Crystal record: CuAgIn2S3Te (Cm)

CuAgIn2S3Te was modelled from Cu2Al2S3Te (C2) by replacing 50% of the Cu by Ag in an ordered pattern, then rearranging the Al and Ag atoms into a pattern of space group Cm, then replacing Al by In.

The geometry is from HSE06 (VASP, 500 eV cutoff) under symmetry constraints. Values from r2SCAN (VASP) and the machine-learned potential MACE-MPA-0+D3(BJ) follow a separate relaxation.

Computing times, on virtual CPUs of a shared Intel Xeon server
Method | k-points | One run
HSE06 (VASP) | 3×3×3 | 7.2 min on 16 CPUs
r2SCAN (VASP) | 5×5×5 | 4.7 min on 6 CPUs
MS2 (VASP) | 5×5×5 | 7.5 min on 4 CPUs
rMS-RPBEl (VASP) | 5×5×5 | 16 min on 2 CPUs
sX-LDA (VASP) | 3×3×3 | 4.4 min on 16 CPUs
MACE-MPA-0+D3(BJ) | n/a | under 1 s on 1 CPU
One run is the wall time to compute the 8-atom cell from scratch, at fixed geometry with those k-points, plus any analysis of its bands, orbitals and charges, which differs between methods. Semilocal runs correct the energies, forces and stresses of HSE06 (VASP) for a coarse k-mesh, and a single run's time leaves them out.

Spin-orbit coupling is left out of the properties listed below, though the crystal holds Te. The formation energy's elemental references include the S8 molecule. The HSE06 k-mesh is coarse, which can put its gap about 0.05 eV off.

data_CuAgIn2S3Te
_symmetry_space_group_name_H-M 'Cm'
_symmetry_Int_Tables_number 8
_cell_length_a 8.152
_cell_length_b 8.343
_cell_length_c 7.11
_cell_angle_alpha 90
_cell_angle_beta 124.13
_cell_angle_gamma 90
loop_
_atom_site_label
_atom_site_fract_x
_atom_site_fract_y
_atom_site_fract_z
In1 0.4124 0.2609 0.2623
Ag1 0.4255 0 0.7295
S1 0.8019 0 0.0101
S2 0.2828 0.2659 0.5099
Cu1 0.8672 0 0.7271
Te1 0.2549 0 0.9745

Property | HSE06 | r2SCAN | MACE-MPA-0+D3(BJ)
Band gap (eV) | 0.89 | 0.21 | n/a
Formation energy (eV/atom) | −0.515 | −0.526 | −0.414
Volume per atom (Å³) | 25.01 | 24.82 | 24.60
Bulk modulus (GPa) | n/a | n/a | 56
Harmonic-mean electron mass (m_e) | 0.126 | n/a | n/a
Harmonic-mean hole mass (m_e) | 0.34 | n/a | n/a

In HSE06 the valence edge is mainly Te p, S p and Cu d; the conduction edge is mainly In s and S s.

At 0 K, MACE-MPA-0+D3(BJ) finds no imaginary vibration in a supercell of 64 atoms.